Relaxed structures: Hf2SnS5Se

In Hf2SnS5Se, every Sn atom was replaced by Ti or Zr. Each began in the structure of Hf2SnS5Se, and the atoms and the lattice relaxed within its symmetry.

Hf2SnS5Se (P3m1), relaxed in r2SCAN+D3(BJ) (VASP):
{"group": "P3m1", "cell": {"a": 3.653, "c": 17.83}, "sites": [["Hf", "1a", 0, 0, 0.3334], ["Hf", "1a", 0, 0, 0.6595], ["S", "1b", "1/3", "2/3", 0.0851], ["S", "1b", "1/3", "2/3", 0.4129], ["S", "1c", "2/3", "1/3", 0.2538], ["S", "1c", "2/3", "1/3", 0.5813], ["S", "1c", "2/3", "1/3", 0.921], ["Se", "1b", "1/3", "2/3", 0.75], ["Sn", "1a", 0, 0, 0.0031]]}

Hf2SnS5Se (P3m1), relaxed in r2SCAN+rVV10 (VASP):
{"group": "P3m1", "cell": {"a": 3.657, "c": 17.856}, "sites": [["Hf", "1a", 0, 0, 0.3333], ["Hf", "1a", 0, 0, 0.6593], ["S", "1b", "1/3", "2/3", 0.0854], ["S", "1b", "1/3", "2/3", 0.4129], ["S", "1c", "2/3", "1/3", 0.2538], ["S", "1c", "2/3", "1/3", 0.5811], ["S", "1c", "2/3", "1/3", 0.9211], ["Se", "1b", "1/3", "2/3", 0.7498], ["Sn", "1a", 0, 0, 0.0033]]}

Hf2SnS5Se (P3m1), relaxed in LDA (SIESTA):
{"group": "P3m1", "cell": {"a": 3.609, "c": 17.091}, "sites": [["Hf", "1a", 0, 0, 0.3332], ["Hf", "1a", 0, 0, 0.6595], ["S", "1b", "1/3", "2/3", 0.0906], ["S", "1b", "1/3", "2/3", 0.4165], ["S", "1c", "2/3", "1/3", 0.2501], ["S", "1c", "2/3", "1/3", 0.578], ["S", "1c", "2/3", "1/3", 0.9149], ["Se", "1b", "1/3", "2/3", 0.7546], ["Sn", "1a", 0, 0, 0.0027]]}

Hf2TiS5Se (P3m1), relaxed in rev-vdW-DF2 (VASP):
{"group": "P3m1", "cell": {"a": 3.57, "c": 17.44}, "sites": [["Hf", "1a", 0, 0, 0.3294], ["Hf", "1a", 0, 0, 0.6634], ["S", "1b", "1/3", "2/3", 0.0802], ["S", "1b", "1/3", "2/3", 0.414], ["S", "1c", "2/3", "1/3", 0.245], ["S", "1c", "2/3", "1/3", 0.5803], ["S", "1c", "2/3", "1/3", 0.9254], ["Se", "1b", "1/3", "2/3", 0.7594], ["Ti", "1a", 0, 0, 0.0029]]}

Hf2ZrS5Se (P3m1), relaxed in r2SCAN+D3(BJ) (VASP):
{"group": "P3m1", "cell": {"a": 3.657, "c": 17.732}, "sites": [["Hf", "1a", 0, 0, 0.3325], ["Hf", "1a", 0, 0, 0.6603], ["S", "1b", "1/3", "2/3", 0.0847], ["S", "1b", "1/3", "2/3", 0.4124], ["S", "1c", "2/3", "1/3", 0.2527], ["S", "1c", "2/3", "1/3", 0.5817], ["S", "1c", "2/3", "1/3", 0.9215], ["Se", "1b", "1/3", "2/3", 0.7511], ["Zr", "1a", 0, 0, 0.0031]]}

Hf2ZrS5Se (P3m1), relaxed in rev-vdW-DF2 (VASP):
{"group": "P3m1", "cell": {"a": 3.647, "c": 17.627}, "sites": [["Hf", "1a", 0, 0, 0.3325], ["Hf", "1a", 0, 0, 0.6601], ["S", "1b", "1/3", "2/3", 0.0861], ["S", "1b", "1/3", "2/3", 0.4141], ["S", "1c", "2/3", "1/3", 0.2509], ["S", "1c", "2/3", "1/3", 0.58], ["S", "1c", "2/3", "1/3", 0.92], ["Se", "1b", "1/3", "2/3", 0.7532], ["Zr", "1a", 0, 0, 0.0031]]}

Hf2ZrS5Se (P3m1), relaxed in r2SCAN+rVV10 (VASP):
{"group": "P3m1", "cell": {"a": 3.661, "c": 17.765}, "sites": [["Hf", "1a", 0, 0, 0.3326], ["Hf", "1a", 0, 0, 0.6601], ["S", "1b", "1/3", "2/3", 0.0847], ["S", "1b", "1/3", "2/3", 0.4125], ["S", "1c", "2/3", "1/3", 0.2528], ["S", "1c", "2/3", "1/3", 0.5816], ["S", "1c", "2/3", "1/3", 0.9215], ["Se", "1b", "1/3", "2/3", 0.7509], ["Zr", "1a", 0, 0, 0.0031]]}

Hf2ZrS5Se (P3m1), relaxed in LDA (SIESTA):
{"group": "P3m1", "cell": {"a": 3.589, "c": 17.063}, "sites": [["Hf", "1a", 0, 0, 0.3323], ["Hf", "1a", 0, 0, 0.66], ["S", "1b", "1/3", "2/3", 0.0888], ["S", "1b", "1/3", "2/3", 0.4162], ["S", "1c", "2/3", "1/3", 0.2485], ["S", "1c", "2/3", "1/3", 0.5778], ["S", "1c", "2/3", "1/3", 0.9176], ["Se", "1b", "1/3", "2/3", 0.7557], ["Zr", "1a", 0, 0, 0.0032]]}

Hf2TiS5Se (P3m1), held on the lattice of Hf2SnS5Se, relaxed in r2SCAN+D3(BJ) (VASP):
{"group": "P3m1", "cell": {"a": 3.653, "c": 17.831}, "sites": [["Hf", "1a", 0, 0, 0.3292], ["Hf", "1a", 0, 0, 0.6639], ["S", "1b", "1/3", "2/3", 0.0759], ["S", "1b", "1/3", "2/3", 0.409], ["S", "1c", "2/3", "1/3", 0.2495], ["S", "1c", "2/3", "1/3", 0.5855], ["S", "1c", "2/3", "1/3", 0.9295], ["Se", "1b", "1/3", "2/3", 0.7546], ["Ti", "1a", 0, 0, 0.0027]]}

Hf2TiS5Se (P3m1), held on the lattice of Hf2SnS5Se, relaxed in rev-vdW-DF2 (VASP):
{"group": "P3m1", "cell": {"a": 3.658, "c": 17.694}, "sites": [["Hf", "1a", 0, 0, 0.3292], ["Hf", "1a", 0, 0, 0.6638], ["S", "1b", "1/3", "2/3", 0.0769], ["S", "1b", "1/3", "2/3", 0.4105], ["S", "1c", "2/3", "1/3", 0.2481], ["S", "1c", "2/3", "1/3", 0.584], ["S", "1c", "2/3", "1/3", 0.9284], ["Se", "1b", "1/3", "2/3", 0.7565], ["Ti", "1a", 0, 0, 0.0027]]}
